Relaxed structures: TiN

A uniaxial stress strained TiN along [001]. Positive strain is tensile. The atoms and the rest of the lattice relaxed, so that the only stress is the imposed one.

TiN (Fm-3m), -2% uniaxial strain along [001], relaxed in PBEsol (VASP):
{"group": "I4/mmm", "cell": {"a": 2.984, "c": 4.122}, "sites": [["N", "2b", 0, 0, 0.5], ["Ti", "2a", 0, 0, 0]]}

TiN (Fm-3m), -1% uniaxial strain along [001], relaxed in PBEsol (VASP):
{"group": "I4/mmm", "cell": {"a": 2.979, "c": 4.164}, "sites": [["N", "2b", 0, 0, 0.5], ["Ti", "2a", 0, 0, 0]]}

TiN (Fm-3m), +1% uniaxial strain along [001], relaxed in PBEsol (VASP):
{"group": "I4/mmm", "cell": {"a": 2.97, "c": 4.248}, "sites": [["N", "2b", 0, 0, 0.5], ["Ti", "2a", 0, 0, 0]]}

TiN (Fm-3m), +2% uniaxial strain along [001], relaxed in PBEsol (VASP):
{"group": "I4/mmm", "cell": {"a": 2.966, "c": 4.29}, "sites": [["N", "2b", 0, 0, 0.5], ["Ti", "2a", 0, 0, 0]]}

TiN (Fm-3m), +2% uniaxial strain along [001], other dimensions held, relaxed in PBEsol (VASP):
{"group": "I4/mmm", "cell": {"a": 2.974, "c": 4.29}, "sites": [["N", "2b", 0, 0, 0.5], ["Ti", "2a", 0, 0, 0]]}
